Crystal record: Co3Ni4Sn4 (P3m1)

This crystal was built from Co3Ni4Ge4 (P3m1; itself made from Ni7Ge4 by substitution) by replacing Ge by Sn.

Structure relaxed by PBEsol in the program VASP. Also run on that structure: r2SCAN (our DFT code). Relaxed separately: the machine-learned potential MACE-MPA-0 and LDA (our DFT code).

Computing times, on virtual CPUs of a shared Intel Xeon (Granite Rapids) server
Method | k-points | One run
PBEsol (VASP) | 10×10×4 | not given
LDA (our DFT code) | 10×10×4 | 2.3 min on 8 CPUs
r2SCAN (our DFT code) | 10×10×4 | 4 min on 6 CPUs
MACE-MPA-0 | n/a | under 1 s on 1 CPU
One run is the wall time to compute the 11-atom cell from scratch, at fixed geometry with those k-points, plus any analysis of its bands, orbitals and charges, which differs between methods.

The density of states is a broadened average over interpolated bands, and can be 20% or more from the value at the Fermi level itself. The spins were started parallel, and another order may lie lower.

The crystal is trigonal (P3m1). Its primitive cell in POSCAR format:
Co3Ni4Sn4
1.0
0 -3.6238 2.0922
0 3.6238 2.0922
-10.2044 0 0
Co Ni Sn
3 4 4
Direct
0 0 0.872
0.6667 0.3333 0.5212
0.3333 0.6667 0.2399
0 0 0.3746
0 0 0.1227
0 0 0.6255
0.3333 0.6667 0.7384
0.6667 0.3333 0.2465
0.6667 0.3333 0.7759
0.3333 0.6667 0.9955
0.3333 0.6667 0.488

At 0 K, MACE-MPA-0 finds it unstable, with imaginary vibration in a supercell of 44 atoms (down to 30i cm⁻¹).

Formation energy (eV/atom): PBEsol gives −0.098, MACE-MPA-0 gives −0.052, LDA gives −0.103
Spin moment per atom (μB): PBEsol gives 0.03, r2SCAN gives 0.39, LDA gives 0.00
Volume per atom (Å³): PBEsol gives 14.07, MACE-MPA-0 gives 14.59, LDA gives 13.64
Bulk modulus (GPa): MACE-MPA-0 gives 144
Density of states within 0.4 eV of E_F (states/eV per atom): PBEsol gives 0.96, r2SCAN gives 0.67, LDA gives 0.93

It has no band gap in PBEsol, and the states at the Fermi level are mainly Co d and Ni d. Local-orbital PBEsol in the program CP2K has no result, as it didn't converge within the allowed steps.